Trigonal Al2AsBi from first principles

Al2AsBi was built from Al2AsSb (P3m1; itself made from AlAs by substitution) by replacing Sb by Bi.

PBE: plane-wave DFT (GPAW), gave the structure
PET-OMat-S: machine-learned potential, relaxed for itself

Computing times, on virtual CPUs of a shared server
Method | k-points | One run
PBE (GPAW) | 8×8×4 | 45 s on 2 CPUs
r2SCAN (GPAW) | 8×8×4 | 68 s on 4 CPUs
PET-OMat-S | n/a | under 1 s on 1 CPU
One run is the wall time to compute the 4-atom cell from scratch, at fixed geometry with those k-points, plus any analysis of its bands, orbitals and charges, which differs between methods.

{"space_group": "P3m1 (No. 156)", "abc_angstrom": [4.282, 4.282, 7.076], "angles": [90, 90, 120], "sites": [["Al", "1b", 0.3333, 0.6667, 0.9799], ["Al", "1c", 0.6667, 0.3333, 0.5236], ["As", "1c", 0.6667, 0.3333, 0.8772], ["Bi", "1b", 0.3333, 0.6667, 0.3714]]}

Property | PBE | PET-OMat-S
Formation energy (eV/atom) | −0.140 | −0.114
Volume per atom (Å³) | 28.08 | 28.27
Bulk modulus (GPa) | 50 | 48
Highest TO phonon at Γ (cm⁻¹) | 339 | 329

It has no band gap in PBE.

At 0 K, PBE finds no imaginary vibration at the zone centre.